Relaxed structures: MoTe2

In MoTe2, one Mo atom in 8 was replaced by Li, Na or Pt. All runs used one cell of 24 atoms, in which the atoms and the lattice relaxed.

Li substituting for Mo in MoTe2 (P63/mmc), 1 in 8, spin-polarized, relaxed in r2SCAN+rVV10:
{"group": "P-6m2", "cell": {"a": 7.131, "c": 14.256}, "sites": [["Li", "1a", 0, 0, 0], ["Mo", "1f", "2/3", "1/3", 0.5], ["Mo", "3j", 0.016, 0.508, 0], ["Mo", "3k", 0.167, 0.3339, 0.5], ["Te", "2g", 0, 0, 0.375], ["Te", "2i", "2/3", "1/3", 0.1201], ["Te", "6n", 0.1717, 0.3435, 0.1313], ["Te", "6n", 0.5002, 0.0005, 0.3746]]}

Li substituting for Mo in MoTe2 (P63/mmc), 1 in 8, spin-polarized, relaxed in rVV10:
{"group": "P-6m2", "cell": {"a": 7.24, "c": 14.272}, "sites": [["Li", "1a", 0, 0, 0], ["Mo", "1f", "2/3", "1/3", 0.5], ["Mo", "3j", 0.0118, 0.5059, 0], ["Mo", "3k", 0.167, 0.334, 0.5], ["Te", "2g", 0, 0, 0.373], ["Te", "2i", "2/3", "1/3", 0.1232], ["Te", "6n", 0.1714, 0.3428, 0.1324], ["Te", "6n", 0.5003, 0.0005, 0.3726]]}
